Relaxed structures: MgHfPd2

In MgHfPd2, every Hf atom was replaced by Ti, Ga or Zr. Each began in the structure of MgHfPd2, and the atoms and the lattice relaxed within its symmetry.

MgHfPd2 (Fm-3m), relaxed in rVV10 (VASP):
{"group": "Fm-3m", "cell": {"a": 6.556}, "sites": [["Hf", "4b", 0, 0, 0.5], ["Mg", "4a", 0, 0, 0], ["Pd", "8c", 0.25, 0.25, 0.25]]}

MgHfPd2 (Fm-3m), relaxed in BEEF-vdW (VASP):
{"group": "Fm-3m", "cell": {"a": 6.55}, "sites": [["Hf", "4b", 0, 0, 0.5], ["Mg", "4a", 0, 0, 0], ["Pd", "8c", 0.25, 0.25, 0.25]]}

MgHfPd2 (Fm-3m), relaxed in rSCAN (VASP):
{"group": "Fm-3m", "cell": {"a": 6.464}, "sites": [["Hf", "4b", 0, 0, 0.5], ["Mg", "4a", 0, 0, 0], ["Pd", "8c", 0.25, 0.25, 0.25]]}

MgTiPd2 (Fm-3m), relaxed in PBEsol (our DFT code):
{"group": "Fm-3m", "cell": {"a": 6.265}, "sites": [["Mg", "4a", 0, 0, 0], ["Pd", "8c", 0.25, 0.25, 0.25], ["Ti", "4b", 0, 0, 0.5]]}

MgTiPd2 (Fm-3m), relaxed in rVV10 (VASP):
{"group": "Fm-3m", "cell": {"a": 6.381}, "sites": [["Mg", "4a", 0, 0, 0], ["Pd", "8c", 0.25, 0.25, 0.25], ["Ti", "4b", 0, 0, 0.5]]}

MgTiPd2 (Fm-3m), relaxed in BEEF-vdW (VASP):
{"group": "Fm-3m", "cell": {"a": 6.386}, "sites": [["Mg", "4a", 0, 0, 0], ["Pd", "8c", 0.25, 0.25, 0.25], ["Ti", "4b", 0, 0, 0.5]]}

MgTiPd2 (Fm-3m), relaxed in rSCAN (VASP):
{"group": "Fm-3m", "cell": {"a": 6.301}, "sites": [["Mg", "4a", 0, 0, 0], ["Pd", "8c", 0.25, 0.25, 0.25], ["Ti", "4b", 0, 0, 0.5]]}

MgTiPd2 (Fm-3m), relaxed in HSE06 (our DFT code):
{"group": "Fm-3m", "cell": {"a": 6.3}, "sites": [["Mg", "4a", 0, 0, 0], ["Pd", "8c", 0.25, 0.25, 0.25], ["Ti", "4b", 0, 0, 0.5]]}

MgGaPd2 (Fm-3m), relaxed in rVV10 (VASP):
{"group": "Fm-3m", "cell": {"a": 6.304}, "sites": [["Ga", "4b", 0, 0, 0.5], ["Mg", "4a", 0, 0, 0], ["Pd", "8c", 0.25, 0.25, 0.25]]}

MgGaPd2 (Fm-3m), relaxed in rSCAN (VASP):
{"group": "Fm-3m", "cell": {"a": 6.197}, "sites": [["Ga", "4b", 0, 0, 0.5], ["Mg", "4a", 0, 0, 0], ["Pd", "8c", 0.25, 0.25, 0.25]]}

MgZrPd2 (Fm-3m), relaxed in rVV10 (VASP):
{"group": "Fm-3m", "cell": {"a": 6.597}, "sites": [["Mg", "4a", 0, 0, 0], ["Pd", "8c", 0.25, 0.25, 0.25], ["Zr", "4b", 0, 0, 0.5]]}

MgZrPd2 (Fm-3m), relaxed in BEEF-vdW (VASP):
{"group": "Fm-3m", "cell": {"a": 6.595}, "sites": [["Mg", "4a", 0, 0, 0], ["Pd", "8c", 0.25, 0.25, 0.25], ["Zr", "4b", 0, 0, 0.5]]}

MgZrPd2 (Fm-3m), relaxed in rSCAN (VASP):
{"group": "Fm-3m", "cell": {"a": 6.514}, "sites": [["Mg", "4a", 0, 0, 0], ["Pd", "8c", 0.25, 0.25, 0.25], ["Zr", "4b", 0, 0, 0.5]]}

MgTiPd2 (Fm-3m), held on the lattice of MgHfPd2, relaxed in r2SCAN (our DFT code):
{"group": "Fm-3m", "cell": {"a": 6.477}, "sites": [["Mg", "4a", 0, 0, 0], ["Pd", "8c", 0.25, 0.25, 0.25], ["Ti", "4b", 0, 0, 0.5]]}

MgTiPd2 (Fm-3m), held on the lattice of MgHfPd2, relaxed in PBEsol (our DFT code):
{"group": "Fm-3m", "cell": {"a": 6.442}, "sites": [["Mg", "4a", 0, 0, 0], ["Pd", "8c", 0.25, 0.25, 0.25], ["Ti", "4b", 0, 0, 0.5]]}

MgTiPd2 (Fm-3m), held on the lattice of MgHfPd2, relaxed in rVV10 (VASP):
{"group": "Fm-3m", "cell": {"a": 6.556}, "sites": [["Mg", "4a", 0, 0, 0], ["Pd", "8c", 0.25, 0.25, 0.25], ["Ti", "4b", 0, 0, 0.5]]}

MgTiPd2 (Fm-3m), held on the lattice of MgHfPd2, relaxed in BEEF-vdW (VASP):
{"group": "Fm-3m", "cell": {"a": 6.55}, "sites": [["Mg", "4a", 0, 0, 0], ["Pd", "8c", 0.25, 0.25, 0.25], ["Ti", "4b", 0, 0, 0.5]]}

MgTiPd2 (Fm-3m), held on the lattice of MgHfPd2, relaxed in rSCAN (VASP):
{"group": "Fm-3m", "cell": {"a": 6.465}, "sites": [["Mg", "4a", 0, 0, 0], ["Pd", "8c", 0.25, 0.25, 0.25], ["Ti", "4b", 0, 0, 0.5]]}

MgTiPd2 (Fm-3m), held on the lattice of MgHfPd2, relaxed in HSE06 (our DFT code):
{"group": "Fm-3m", "cell": {"a": 6.489}, "sites": [["Mg", "4a", 0, 0, 0], ["Pd", "8c", 0.25, 0.25, 0.25], ["Ti", "4b", 0, 0, 0.5]]}
